Crystal record: Ca2N2I (C2/c)

The starting structure is a calculated one from the Alexandria database (agm003404595).

r2SCAN: meta-GGA DFT (VASP), gave the structure
PBEsol: plane-wave DFT (Quantum ESPRESSO), relaxed for itself
PET-OMat-S: machine-learned potential, relaxed for itself

Computing times, on virtual CPUs of a shared AMD EPYC server
Method | k-points | One run
r2SCAN (VASP) | 8×8×5 | not given
r2SCAN (GPAW) | 8×8×5 | 38 min on 8 CPUs
PBEsol (Quantum ESPRESSO) | 8×8×5 | not given
HSEsol (VASP) | 5×5×3 | not given
HSE06 (VASP) | 5×5×3 | not given
PET-OMat-S | n/a | under 1 s on 1 CPU
One run is the wall time to compute the 10-atom cell from scratch, at fixed geometry with those k-points, plus any analysis of its bands, orbitals and charges, which differs between methods.

The formation energy's elemental references include the I2 molecule. The density of states is a broadened average over interpolated bands, and can be 20% or more from the value at the Fermi level itself.

Formation energy (eV/atom): r2SCAN gives −1.159, PBEsol gives −1.126, PET-OMat-S gives −1.010
Volume per atom (Å³): r2SCAN gives 20.11, PBEsol gives 19.32, PET-OMat-S gives 20.42
Bulk modulus (GPa): PET-OMat-S gives 40
Density of states at E_F (states/eV per atom): r2SCAN gives 0.41, PBEsol gives 0.41

It has no band gap in r2SCAN, and the states at the Fermi level are mainly N p.

At 0 K, PET-OMat-S finds no imaginary vibration in a supercell of 80 atoms.

The crystal is monoclinic, C2/c (No. 15), with a = 14.996 Å, b = 4.092 Å, c = 6.687 Å, β = 101.5°. Its sites are N 8f (0.2746, 0.130, 0.473); Ca 8f (0.1624, 0.207, 0.163); I 4e (0, 0.742, 1/4).